Computed properties of WTaAl2 (Cmmm)

This crystal was derived from TiTaAl2 (Cmmm; itself made from TiAl by substitution) by replacing Ti by W.

Method
r2SCAN: meta-GGA DFT (our DFT code), gave the structure
PBEsol: plane-wave DFT (our DFT code), relaxed for itself

Computing times, on virtual CPUs of a shared AMD EPYC server
Method | k-points | One run
r2SCAN (our DFT code) | 8×8×13 | 39 s on 1 CPU
PBEsol (our DFT code) | 8×8×13 | 18 s on 1 CPU
SCAN (VASP) | 8×8×13 | not given
HSE06 (our DFT code) | 7×7×11 | 60 s on 2 CPUs
RPA@r2SCAN (VASP) | n/a | not given
One run is the wall time to compute the 4-atom cell from scratch, at fixed geometry with those k-points, plus any analysis of its bands, orbitals and charges, which differs between methods. The RPA's time for a cell covers about twenty starts of its program, on the primitive cell and several k-meshes, which count as one run.

A machine-learned potential finds that this structure, once disturbed, distorts and gains at least 20 meV per atom. The plasma energy is the unscreened one, from the bands' slopes on the Fermi surface, which was sampled on a fine grid of its own, and not on the k-mesh. It is not the plasmon's energy, which is shifted by transitions between bands. Among metals that have been measured, Drude fits to optical data mostly come within 10% of such values for simple and noble metals. They are up to about 40% lower for transition metals and their compounds, and lower still for strongly correlated ones. The mean over directions is a root mean square. Spin-orbit coupling can matter with Ta and W: in tests on metals with 5d elements, it lowered the plasma energy by 5% typically and 17% at most. The product ρλ of resistivity and mean free path follows from the Fermi surface alone, which was sampled on a fine grid of its own, and not on the k-mesh. It assumes one mean free path λ for all electrons, and gives neither ρ nor λ by itself. The smaller it is, the less resistivity a thin film's or wire's surfaces add. As a guide to real films it is rough: among metals that have been measured, fits to resistivity against thickness match it for some, and are larger for most, at times tenfold. The mean over directions is a harmonic one. Spin-orbit coupling can matter with Ta and W: in tests on W and Pt, it raised ρλ by 10 to 25%.

Structure
The crystal is orthorhombic (Cmmm). Its primitive cell in extended XYZ format, in Å:
4
Lattice="2.7641 -4.1588 0 2.7641 4.1588 0 0 0 2.7626" pbc="T T T"
Al 1.382 2.079 0
Al 1.382 -2.079 0
W 0 0 1.381
Ta 2.764 0 1.381

Properties
Property | r2SCAN | PBEsol
Formation energy (eV/atom) | −0.091 | −0.056
Volume per atom (Å³) | 15.88 | 15.72
Drude plasma energy (mean over directions), in eV | 6.60 | 6.37
Resistivity times mean free path, ρλ (mean over directions), in 10⁻¹⁶ Ω m² | 8.2 | 8.5

It has no band gap in r2SCAN, and the states at the Fermi level are mainly W d and Ta d. It has none in HSE06 either.

Stability
At 0 K, r2SCAN finds no imaginary vibration at the zone centre, though PBEsol finds it unstable against strain. The RPA's numerical error is about 5 meV per atom in a crystal with a clear gap and 15 in one without, or at times three times that, so it doesn't resolve smaller differences. In RPA@r2SCAN (VASP), at the r2SCAN geometry, this crystal's formation energy from the elements is −0.058 eV/atom.